Crystal record: HfPtSe3Te (C2/m)

The starting structure is that of PtSe2 (P-3m1), with 1/2 of the Pt replaced by Hf and 1/4 of the Se replaced by Te in one ordered arrangement.

r2SCAN+D3(BJ): meta-GGA DFT (VASP), gave the structure
HSE06+D3(BJ): hybrid DFT (VASP), at the r2SCAN+D3(BJ) geometry
rev-vdW-DF2: plane-wave DFT (Quantum ESPRESSO), relaxed for itself
LDA: plane-wave DFT (GPAW), at the r2SCAN+D3(BJ) geometry

Computing times, on virtual CPUs of a shared Intel Xeon server
Method | k-points | One run
r2SCAN+D3(BJ) (VASP) | 8×5×8 | not given
r2SCAN+D3(BJ) (GPAW) | 8×5×8 | 24 min on 8 CPUs
rev-vdW-DF2 (Quantum ESPRESSO) | 8×5×8 | not given
LDA (GPAW) | 8×5×8 | 7.4 min on 8 CPUs
MS-B86bl (VASP) | 8×5×8 | not given
r2SCAN+rVV10 (VASP) | 8×5×8 | not given
HSE06+D3(BJ) (VASP) | 8×6×8 | not given
One run is the wall time to compute the 12-atom cell from scratch, at fixed geometry with those k-points, plus any analysis of its bands, orbitals and charges, which differs between methods. HSE06+D3(BJ) (VASP) takes its exact exchange from every second k-point along each axis.

HSE06+D3(BJ) tends to make a metal's bands too wide and its moments too large, so a GGA is often nearer to measurement. The density of states is a broadened average over interpolated bands, and can be 20% or more from the value at the Fermi level itself.

{"space_group": "C2/m (No. 12)", "abc_angstrom": [25.941, 3.759, 6.258], "angles": [90, 101.79, 90], "sites": [["Se", "4i", 0.3052, 0, 0.6641], ["Se", "4i", 0.174, 0, 0.7998], ["Se", "4i", 0.0621, 0, 0.4019], ["Te", "4i", 0.4387, 0, 0.1157], ["Hf", "4i", 0.1313, 0, 0.1656], ["Pt", "4i", 0.3776, 0, 0.4151]]}

Property | Method and value
Formation energy (eV/atom) | r2SCAN+D3(BJ) gives −0.838, rev-vdW-DF2 gives −0.718
Volume per atom (Å³) | r2SCAN+D3(BJ) gives 24.89, rev-vdW-DF2 gives 24.74
Density of states within 0.4 eV of E_F (states/eV per atom) | r2SCAN+D3(BJ) gives 0.20, HSE06+D3(BJ) gives 0.09, rev-vdW-DF2 gives 0.27, LDA gives 0.26

It has no band gap in r2SCAN+D3(BJ), and the states at the Fermi level are mainly Pt d, Te p and Se p. It has none in HSE06+D3(BJ) either.